Relaxed structures: Sc2Al3In3O12

In Sc2Al3In3O12, every Al atom was replaced by Ga or Y. Each began in the structure of Sc2Al3In3O12, and the atoms and the lattice relaxed within its symmetry.

Sc2In3Ga3O12 (R3), held on the lattice of Sc2Al3In3O12, relaxed in PBEsol (VASP):
{"group": "R3", "cell": {"a": 5.2, "c": 27.443}, "sites": [["Ga", "3a", 0, 0, 0.3214], ["Ga", "3a", 0, 0, 0.5721], ["Ga", "3a", 0, 0, 0.824], ["In", "3a", 0, 0, 0.0722], ["In", "3a", 0, 0, 0.1832], ["In", "3a", 0, 0, 0.6779], ["O", "9b", 0.0315, 0.6879, 0.7931], ["O", "9b", 0.0422, 0.6939, 0.2886], ["O", "9b", 0.0556, 0.3814, 0.0394], ["O", "9b", 0.0569, 0.3565, 0.5416], ["Sc", "3a", 0, 0, 0.4308], ["Sc", "3a", 0, 0, 0.9299]]}
